Relaxed structures: InAs

In InAs, every In atom was replaced by Al or Ga. Each began in the structure of InAs, and the atoms and the lattice relaxed within its symmetry.

InAs (Fm-3m), relaxed in PBE (VASP):
{"group": "Fm-3m", "cell": {"a": 5.751}, "sites": [["As", "4a", 0, 0, 0], ["In", "4b", 0, 0, 0.5]]}

InAs (Fm-3m), relaxed in RPBE (GPAW):
{"group": "Fm-3m", "cell": {"a": 5.795}, "sites": [["As", "4a", 0, 0, 0], ["In", "4b", 0, 0, 0.5]]}

InAs (Fm-3m), relaxed in PBE+D3(BJ) (CP2K):
{"group": "Fm-3m", "cell": {"a": 5.681}, "sites": [["As", "4a", 0, 0, 0], ["In", "4b", 0, 0, 0.5]]}

AlAs (Fm-3m), relaxed in PBE (VASP):
{"group": "Fm-3m", "cell": {"a": 5.304}, "sites": [["Al", "4b", 0, 0, 0.5], ["As", "4a", 0, 0, 0]]}

AlAs (Fm-3m), relaxed in RPBE (GPAW):
{"group": "Fm-3m", "cell": {"a": 5.342}, "sites": [["Al", "4b", 0, 0, 0.5], ["As", "4a", 0, 0, 0]]}

AlAs (Fm-3m), relaxed in PBE+D3(BJ) (CP2K):
{"group": "Fm-3m", "cell": {"a": 5.233}, "sites": [["Al", "4b", 0, 0, 0.5], ["As", "4a", 0, 0, 0]]}

GaAs (Fm-3m), unstable to distortion according to a learned potential, relaxed in PBE (VASP):
{"group": "Fm-3m", "cell": {"a": 5.395}, "sites": [["As", "4a", 0, 0, 0], ["Ga", "4b", 0, 0, 0.5]]}

GaAs (Fm-3m), unstable to distortion according to a learned potential, relaxed in RPBE (GPAW):
{"group": "Fm-3m", "cell": {"a": 5.444}, "sites": [["As", "4a", 0, 0, 0], ["Ga", "4b", 0, 0, 0.5]]}

GaAs (Fm-3m), unstable to distortion according to a learned potential, relaxed in PBE+D3(BJ) (CP2K):
{"group": "Fm-3m", "cell": {"a": 5.326}, "sites": [["As", "4a", 0, 0, 0], ["Ga", "4b", 0, 0, 0.5]]}

GaAs (Fm-3m), held on the lattice of InAs, relaxed in PBE (VASP):
{"group": "Fm-3m", "cell": {"a": 5.751}, "sites": [["As", "4a", 0, 0, 0], ["Ga", "4b", 0, 0, 0.5]]}

GaAs (Fm-3m), held on the lattice of InAs, relaxed in RPBE (GPAW):
{"group": "Fm-3m", "cell": {"a": 5.795}, "sites": [["As", "4a", 0, 0, 0], ["Ga", "4b", 0, 0, 0.5]]}

GaAs (Fm-3m), held on the lattice of InAs, relaxed in PBE+D3(BJ) (CP2K):
{"group": "Fm-3m", "cell": {"a": 5.681}, "sites": [["As", "4a", 0, 0, 0], ["Ga", "4b", 0, 0, 0.5]]}
